Relaxed structures: Nb2WMoS8

One point defect at a time was put into Nb2WMoS8: Mo-on-S antisite (site 2 of 4); Mo-on-S antisite (site 4 of 4); Nb vacancy (site 2 of 2). The perfect cell has 24 atoms. Its lattice was held, and the atoms relaxed.

Nb2WMoS8 (Pmm2), relaxed in r2SCAN+rVV10 (VASP):
{"group": "Pmm2", "cell": {"a": 3.257, "b": 12.123, "c": 5.649}, "sites": [["Mo", "1a", 0, 0, 0.9988], ["Nb", "1b", 0, 0.5, 0.0008], ["Nb", "1d", 0.5, 0.5, 0.4989], ["S", "2g", 0, 0.1259, 0.3343], ["S", "2g", 0, 0.3701, 0.6669], ["S", "2h", 0.5, 0.1261, 0.8323], ["S", "2h", 0.5, 0.3697, 0.1665], ["W", "1c", 0.5, 0, 0.5014]]}

Nb2WMoS8 (Pmm2), relaxed in rev-vdW-DF2 (VASP):
{"group": "Pmm2", "cell": {"a": 3.25, "b": 11.974, "c": 5.629}, "sites": [["Mo", "1a", 0, 0, 0.9989], ["Nb", "1b", 0, 0.5, 0.0001], ["Nb", "1d", 0.5, 0.5, 0.4999], ["S", "2g", 0, 0.1286, 0.3339], ["S", "2g", 0, 0.3671, 0.6667], ["S", "2h", 0.5, 0.1287, 0.8327], ["S", "2h", 0.5, 0.3671, 0.1666], ["W", "1c", 0.5, 0, 0.5011]]}

A neutral Mo-on-S antisite (site 2 of 4) in Nb2WMoS8 (Pmm2), 24-atom cell, relaxed in r2SCAN+rVV10 (VASP):
24
Lattice="-3.2575 0 -5.6492 3.2575 0 -5.6492 0 -12.1231 0" pbc="T T T"
Nb 0.003 -6.061 -11.226
S -0.008 -10.687 -9.605
S 0.02 -1.645 -9.604
Nb -1.629 -6.085 -8.456
Nb 1.629 -6.148 -8.431
S 0.009 -4.514 -7.483
S -0.003 -7.657 -7.444
S -1.629 -10.665 -6.788
S 1.629 -10.675 -6.783
S -1.629 -1.635 -6.783
S 1.629 -1.622 -6.814
Mo -0.019 -0.096 -5.863
Nb -0.003 -6.061 -5.577
S -1.629 -7.627 -4.668
S 1.629 -7.639 -4.698
S 1.629 -4.471 -4.66
S 0.008 -10.687 -3.956
S -0.02 -1.645 -3.954
W -1.629 -0.057 -3.013
W 1.629 -0.103 -2.988
Mo -1.629 -3.183 -2.945
S 0.003 -7.657 -1.795
S -0.009 -4.514 -1.833
Mo 0.019 -0.096 -0.214

A neutral Mo-on-S antisite (site 2 of 4) in Nb2WMoS8 (Pmm2), 24-atom cell, relaxed in rev-vdW-DF2 (VASP):
24
Lattice="-3.2505 0 -5.6293 3.2505 0 -5.6293 0 -11.9737 0" pbc="T T T"
Nb 0.018 -5.986 -11.152
S -0.007 -10.509 -9.595
S 0.016 -1.642 -9.605
Nb 1.625 -6.083 -8.377
Nb -1.625 -6.028 -8.395
S -0.004 -7.603 -7.384
S -0.001 -4.442 -7.425
S -1.625 -10.482 -6.787
S 1.625 -10.493 -6.785
S -1.625 -1.632 -6.778
S 1.625 -1.614 -6.795
Mo -0.019 -0.074 -5.869
Nb -0.018 -5.986 -5.523
S 1.625 -7.579 -4.659
S -1.625 -7.593 -4.62
S 1.625 -4.396 -4.616
S 0.007 -10.509 -3.965
S -0.016 -1.642 -3.975
Mo -1.625 -3.191 -2.984
W 1.625 -0.086 -2.999
W -1.625 -0.047 -3.026
S 0.004 -7.603 -1.754
S 0.001 -4.442 -1.796
Mo 0.019 -0.074 -0.239

A neutral Mo-on-S antisite (site 4 of 4) in Nb2WMoS8 (Pmm2), 24-atom cell, relaxed in r2SCAN+rVV10 (VASP):
24
Lattice="-3.2575 0 -5.6492 3.2575 0 -5.6492 0 -12.1231 0" pbc="T T T"
Nb 0 -6.077 -11.284
S 0 -10.672 -9.601
S 0 -1.636 -9.591
Nb -1.624 -6.052 -8.408
Nb 1.624 -6.052 -8.408
S 0 -7.619 -7.493
S -1.635 -10.694 -6.786
S 1.635 -10.694 -6.786
S -1.608 -1.666 -6.795
S 1.608 -1.666 -6.795
Mo 0 -3.183 -5.777
Mo 0 -0.077 -5.847
Nb 0 -6.136 -5.605
S -1.624 -4.501 -4.661
S 1.624 -4.501 -4.661
S -1.631 -7.651 -4.623
S 1.631 -7.651 -4.623
S 0 -1.614 -3.962
S 0 -10.686 -3.944
W -1.649 -0.097 -3.019
W 1.649 -0.097 -3.019
S 0 -7.632 -1.877
S 0 -4.465 -1.84
Mo 0 -0.114 -0.174

A neutral Mo-on-S antisite (site 4 of 4) in Nb2WMoS8 (Pmm2), 24-atom cell, relaxed in rev-vdW-DF2 (VASP):
24
Lattice="-3.2505 0 -5.6293 3.2505 0 -5.6293 0 -11.9737 0" pbc="T T T"
Nb 0 -6.023 -11.217
S 0 -10.485 -9.592
S 0 -1.632 -9.579
Nb -1.608 -5.982 -8.346
Nb 1.608 -5.982 -8.346
S 0 -7.587 -7.44
S -1.63 -10.513 -6.779
S 1.63 -10.513 -6.779
S -1.609 -1.658 -6.799
S 1.609 -1.658 -6.799
Mo 0 -3.181 -5.797
Mo 0 -0.063 -5.847
Nb 0 -6.077 -5.565
S -1.629 -7.599 -4.575
S 1.629 -7.599 -4.575
S -1.629 -4.435 -4.618
S 1.629 -4.435 -4.618
S 0 -10.502 -3.957
S 0 -1.605 -3.957
W -1.647 -0.073 -3.033
W 1.647 -0.073 -3.033
S 0 -7.576 -1.85
S 0 -4.392 -1.809
Mo 0 -0.095 -0.193

A neutral Nb vacancy (site 2 of 2) in Nb2WMoS8 (Pmm2), 24-atom cell, relaxed in r2SCAN+rVV10 (VASP):
{"group": "Amm2", "cell": {"a": 12.123, "b": 6.515, "c": 11.298}, "sites": [["Mo", "4d", 0, 0.25, 0.7494], ["Nb", "2b", 0.5, 0, 0.0062], ["Nb", "4e", 0.5, 0.2408, 0.2469], ["S", "4c", 0.1259, 0, 0.1661], ["S", "4c", 0.1262, 0, 0.6662], ["S", "4c", 0.3695, 0, 0.3294], ["S", "4c", 0.3729, 0, 0.8335], ["S", "8f", 0.1259, 0.25, 0.9171], ["S", "8f", 0.3696, 0.2444, 0.0853], ["W", "2a", 0, 0, 0.0006], ["W", "2a", 0, 0, 0.5007]]}

A neutral Nb vacancy (site 2 of 2) in Nb2WMoS8 (Pmm2), 24-atom cell, relaxed in rev-vdW-DF2 (VASP):
{"group": "Amm2", "cell": {"a": 11.974, "b": 6.501, "c": 11.259}, "sites": [["Mo", "4d", 0, 0.25, 0.2507], ["Nb", "2b", 0.5, 0, 0.4942], ["Nb", "4e", 0.5, 0.2415, 0.2527], ["S", "4c", 0.1286, 0, 0.3337], ["S", "4c", 0.1288, 0, 0.8337], ["S", "4c", 0.3673, 0, 0.1693], ["S", "4c", 0.3703, 0, 0.6666], ["S", "8f", 0.1286, 0.2499, 0.5832], ["S", "8f", 0.3672, 0.2458, 0.4151], ["W", "2a", 0, 0, 0.4995], ["W", "2a", 0, 0, 0.9995]]}
